Crystal record: MgIr2O6 (P-31m)

This crystal was derived from CaRh2O6 (P-31m) by replacing Ca by Mg, then replacing Rh by Ir.

Structure relaxed by r2SCAN in our DFT code. Relaxed separately: the hybrid HSE06 (our DFT code), the machine-learned potential MACE-MPA-0 and the hybrid HSE12 (our DFT code).

Computing times, on virtual CPUs of a shared AMD EPYC server
Method | k-points | One run
r2SCAN (our DFT code) | 7×7×7 | 27 s on 1 CPU
r2SCAN (VASP) | 7×7×7 | not given
HSE06 (our DFT code) | 7×7×7 | 41 s on 4 CPUs
HSE12 (our DFT code) | 7×7×7 | 44 s on 4 CPUs
MACE-MPA-0 | n/a | under 1 s on 1 CPU
One run is the wall time to compute the 9-atom cell from scratch, at fixed geometry with those k-points, plus any analysis of its bands, orbitals and charges, which differs between methods.

A machine-learned potential finds that this structure, once disturbed, distorts and gains at least 12 meV per atom. HSE06 tends to make a metal's bands too wide and its moments too large, so a GGA is often nearer to measurement. HSE12 tends to make a metal's bands too wide and its moments too large, so a GGA is often nearer to measurement. HSE12 is a refit of the screened hybrid HSE06, with more exact exchange. The density of states is a broadened average over interpolated bands, and can be 20% or more from the value at the Fermi level itself.

Method | Formation energy (eV/atom) | Volume per atom (Å³) | Bulk modulus (GPa) | Density of states within 0.4 eV of E_F (states/eV per atom)
r2SCAN | −1.206 | 10.85 | n/a | 0.71
HSE06 | −0.923 | 10.77 | n/a | 0.41
MACE-MPA-0 | −1.237 | 11.28 | 101 | n/a
HSE12 | n/a | 10.69 | n/a | 0.31

It has no band gap in r2SCAN, and the states at the Fermi level are mainly Ir d and O p. It has none in HSE06 or HSE12 either.

At 0 K, r2SCAN finds it unstable, with imaginary vibration at the zone centre (down to 65i cm⁻¹), though local-orbital vdW-DF-cx in the program SIESTA finds no imaginary vibration at the zone centre.

data_MgIr2O6
_symmetry_space_group_name_H-M 'P-31m'
_symmetry_Int_Tables_number 162
_cell_length_a 4.992
_cell_length_b 4.992
_cell_length_c 4.525
_cell_angle_alpha 90
_cell_angle_beta 90
_cell_angle_gamma 120
loop_
_atom_site_label
_atom_site_fract_x
_atom_site_fract_y
_atom_site_fract_z
O1 0 0.3448 0.2605
Mg1 0 0 0
Ir1 0.3333 0.6667 0.5